Relaxed structures: La3Ga3Ge

One point defect at a time was put into La3Ga3Ge: Ga vacancy (next to 2 Ga); Ge vacancy; Ga-on-Ge antisite. The perfect cell has 35 atoms. Its lattice was held, and the atoms relaxed.

La3Ga3Ge (Imm2), relaxed in PBEsol:
{"group": "Imm2", "cell": {"a": 4.172, "b": 4.423, "c": 18.961}, "sites": [["Ga", "2a", 0, 0, 0.5423], ["Ga", "2a", 0, 0, 0.8228], ["Ga", "2b", 0, 0.5, 0.2504], ["Ge", "2b", 0, 0.5, 0.1195], ["La", "2a", 0, 0, 0.3692], ["La", "2a", 0, 0, 0.999], ["La", "2b", 0, 0.5, 0.6818]]}

A neutral Ga vacancy (next to 2 Ga) in La3Ga3Ge (Imm2), 35-atom cell, relaxed in r2SCAN:
34
Lattice="8.4406 -4.5334 0 4.2203 9.0669 0 -6.3305 -2.2667 9.5421" pbc="T T T"
La 4.214 0 0.009
La 8.447 4.533 0.009
La 0 0 0.075
Ga 6.323 -2.266 0.799
Ga 2.112 2.267 0.776
Ga 6.33 2.267 0.816
Ga 10.549 2.266 0.776
Ga 6.338 6.799 0.799
Ge 4.22 -2.267 2.282
Ge 8.46 2.25 2.288
Ge -0.006 2.252 2.276
Ge 4.201 2.284 2.288
Ge 4.226 6.815 2.276
La 6.325 -4.544 3.481
La 2.116 0.011 3.481
La 6.32 0.01 3.456
La 2.11 4.533 3.483
La 6.341 4.523 3.456
Ga 0.016 -2.271 4.781
Ga 4.22 -2.267 4.784
Ga 4.292 2.248 4.822
Ga -0.016 2.271 4.781
Ga 8.369 2.286 4.822
Ga -2.098 -2.294 6.146
Ga 2.098 2.294 6.146
Ga 2.119 -2.29 6.178
Ga -2.119 2.29 6.178
La 4.272 -4.537 7.004
La 0 0 7.011
La 4.169 0.003 7.004
La 4.2 4.515 6.997
La 0.021 4.552 6.997
La 2.097 -2.288 9.539
La -2.097 2.288 9.539

A neutral Ga vacancy (next to 2 Ga) in La3Ga3Ge (Imm2), 35-atom cell, relaxed in PBEsol:
34
Lattice="8.3445 -4.4226 0 4.1722 8.8452 0 -6.2583 -2.2113 9.4803" pbc="T T T"
La 0 0 0.036
Ga 6.253 -2.212 0.786
Ga 2.09 2.209 0.779
Ga 6.258 2.211 0.81
Ga 10.427 2.214 0.779
Ga 6.264 6.635 0.786
Ge 4.172 -2.211 2.266
Ge -0.005 2.2 2.263
Ge 4.162 2.227 2.284
Ge 8.355 2.196 2.284
Ge 4.177 6.645 2.263
La 6.25 -4.433 3.445
La 2.094 0.01 3.445
La 6.253 -0.005 3.419
La 6.264 4.427 3.419
La 2.086 4.423 3.452
Ga 0.008 -2.2 4.746
Ga 4.172 -2.211 4.748
Ga -0.008 2.2 4.746
Ga 4.279 2.197 4.801
Ga 8.238 2.225 4.801
Ga -2.091 -2.239 6.105
Ga 2.095 -2.221 6.134
Ga -2.095 2.221 6.134
Ga 2.091 2.239 6.105
La 4.209 -4.424 6.997
La 0 0 7.006
La 4.135 0.002 6.997
La 0.016 4.427 6.985
La 4.156 4.418 6.985
La -2.091 -2.209 9.461
La 2.076 -2.225 9.452
La -2.076 2.225 9.452
La 2.091 2.209 9.461

A neutral Ge vacancy in La3Ga3Ge (Imm2), 35-atom cell, relaxed in r2SCAN:
34
Lattice="8.4406 -4.5334 0 4.2203 9.0669 0 -6.3305 -2.2667 9.5421" pbc="T T T"
La 8.441 0 0.009
La 4.219 0.11 0.047
La 4.221 4.423 0.047
Ga 6.3 -2.258 0.807
Ga 2.044 2.265 0.825
Ga 6.396 2.269 0.825
Ga 10.581 2.258 0.807
Ga 6.33 6.8 0.81
Ge 4.202 -2.197 2.271
Ge -0.045 2.251 2.272
Ge 8.486 2.283 2.272
Ge 4.239 6.731 2.271
La 6.33 -4.533 3.477
La 2.061 0.014 3.501
La 6.366 0.026 3.497
La 2.075 4.507 3.497
La 6.379 4.52 3.501
Ga 4.22 2.267 4.645
Ga 4.222 -2.309 4.773
Ga -0.002 -2.224 4.773
Ga 8.459 2.235 4.788
Ga -0.019 2.299 4.788
Ga 2.11 -2.267 6.14
Ga 2.122 2.273 6.141
Ga 6.318 2.26 6.141
Ga -2.098 -2.28 6.17
Ga -2.122 2.28 6.17
La 4.229 -4.552 7.046
La -0.008 0.019 7.046
La 4.213 0.002 6.976
La 0 4.533 7.042
La 4.228 4.531 6.976
La 2.125 2.278 9.537
La 6.316 2.256 9.537

A neutral Ge vacancy in La3Ga3Ge (Imm2), 35-atom cell, relaxed in PBEsol:
34
Lattice="8.3445 -4.4226 0 4.1722 8.8452 0 -6.2583 -2.2113 9.4803" pbc="T T T"
La 4.169 0.082 0.006
La 4.176 4.34 0.006
Ga 6.233 -2.205 0.8
Ga 10.456 2.205 0.8
Ga 6.258 6.634 0.796
Ga 2.065 2.216 0.856
Ga 6.279 2.207 0.856
Ge 4.156 -2.17 2.26
Ge -0.037 2.2 2.261
Ge 8.381 2.223 2.261
Ge 4.188 6.592 2.26
La 6.258 -4.423 3.444
La 2.041 0.007 3.465
La 6.29 0.014 3.464
La 2.055 4.408 3.464
La 6.304 4.415 3.465
Ga 4.172 2.211 4.597
Ga 0.002 -2.189 4.744
Ga 4.17 -2.234 4.744
Ga -0.015 2.235 4.754
Ga 8.36 2.188 4.754
Ga -2.076 -2.224 6.128
Ga 2.086 -2.211 6.119
Ga -2.096 2.224 6.128
Ga 2.101 2.211 6.09
Ga 6.243 2.212 6.09
La 4.187 -4.435 7.038
La -0.014 0.012 7.038
La 4.172 0.001 6.981
La 0 4.423 7.03
La 4.172 4.422 6.981
La 2.098 2.212 9.437
La 6.246 2.21 9.437
La 2.086 -2.211 9.456

A neutral Ga-on-Ge antisite in La3Ga3Ge (Imm2), 35-atom cell, relaxed in r2SCAN:
35
Lattice="8.4406 -4.5334 0 4.2203 9.0669 0 -6.3305 -2.2667 9.5421" pbc="T T T"
La 0.005 0.004 0.013
La 4.221 -0.006 0
La 8.441 0 0.007
La 4.219 4.539 0
La 8.436 4.529 0.013
Ga 6.328 -2.269 0.809
Ga 2.123 2.267 0.831
Ga 6.318 2.266 0.831
Ga 10.554 2.269 0.809
Ga 6.33 6.8 0.804
Ge 4.22 -2.249 2.273
Ge -0.001 2.267 2.27
Ga 4.22 2.267 2.275
Ge 8.442 2.267 2.27
Ge 4.221 6.783 2.273
La 6.33 -4.533 3.478
La 2.097 -0.01 3.487
La 6.344 -0.01 3.486
La 2.096 4.544 3.486
La 6.343 4.543 3.487
Ga 4.22 2.267 4.749
Ga 0 -2.26 4.785
Ga 4.22 -2.273 4.785
Ga -0.001 2.264 4.779
Ga 8.441 2.27 4.779
Ga -2.109 -2.263 6.159
Ga 2.11 -2.267 6.164
Ga -2.111 2.263 6.159
Ga 2.116 2.263 6.157
Ga 6.325 2.271 6.157
La 4.216 -4.54 7.013
La 0.005 0.006 7.013
La 4.229 0.011 7.006
La 0 4.533 7.011
La 4.211 4.523 7.006

A neutral Ga-on-Ge antisite in La3Ga3Ge (Imm2), 35-atom cell, relaxed in PBEsol:
35
Lattice="8.3445 -4.4226 0 4.1722 8.8452 0 -6.2583 -2.2113 9.4803" pbc="T T T"
Ga 6.255 -2.213 0.803
Ga 2.098 2.212 0.822
Ga 6.247 2.211 0.822
Ga 10.434 2.213 0.803
Ga 6.258 6.634 0.802
Ge 4.171 -2.197 2.264
Ge -0.001 2.212 2.261
Ga 4.172 2.211 2.266
Ge 8.346 2.211 2.261
Ge 4.173 6.62 2.264
La 6.258 -4.423 3.442
La 2.069 -0.008 3.455
La 6.277 -0.008 3.456
La 2.067 4.431 3.456
La 6.275 4.431 3.455
Ga 0.001 -2.204 4.75
Ga 4.172 -2.219 4.75
Ga 0 2.206 4.747
Ga 4.172 2.211 4.718
Ga 8.345 2.217 4.747
Ga -2.085 -2.207 6.119
Ga 2.086 -2.211 6.124
Ga -2.087 2.207 6.119
Ga 2.092 2.207 6.119
Ga 6.253 2.215 6.119
La 4.169 -4.427 7.005
La 0.004 0.004 7.005
La 4.181 0.009 6.995
La 0 4.423 6.999
La 4.163 4.414 6.995
La -2.086 -2.215 9.45
La 2.086 -2.211 9.459
La -2.086 2.215 9.45
La 2.083 2.206 9.464
La 6.262 2.217 9.464
